Relaxed structures: TiN

The amount of S in TiN was varied, by putting it in place of one N atom in cells of 32, 16 and 8 atoms. In each cell the atoms and the lattice relaxed.

S substituting for N in TiN (Fm-3m), 6.25% S, relaxed in PBE (Quantum ESPRESSO):
{"group": "Im-3m", "cell": {"a": 8.602}, "sites": [["N", "6b", 0, 0, 0.5], ["N", "24h", 0, 0.2506, 0.2506], ["S", "2a", 0, 0, 0], ["Ti", "8c", 0.25, 0.25, 0.25], ["Ti", "12d", 0, 0.25, 0.5], ["Ti", "12e", 0, 0, 0.2719]]}

S substituting for N in TiN (Fm-3m), 12.5% S, relaxed in PBE (Quantum ESPRESSO):
{"group": "Fm-3m", "cell": {"a": 8.703}, "sites": [["N", "4a", 0, 0, 0], ["N", "24d", 0, 0.25, 0.25], ["S", "4b", 0, 0, 0.5], ["Ti", "8c", 0.25, 0.25, 0.25], ["Ti", "24e", 0, 0, 0.2292]]}

S substituting for N in TiN (Fm-3m), 25% S, relaxed in PBE (Quantum ESPRESSO):
{"group": "Pm-3m", "cell": {"a": 4.45}, "sites": [["N", "3d", 0, 0, 0.5], ["S", "1b", 0.5, 0.5, 0.5], ["Ti", "1a", 0, 0, 0], ["Ti", "3c", 0, 0.5, 0.5]]}
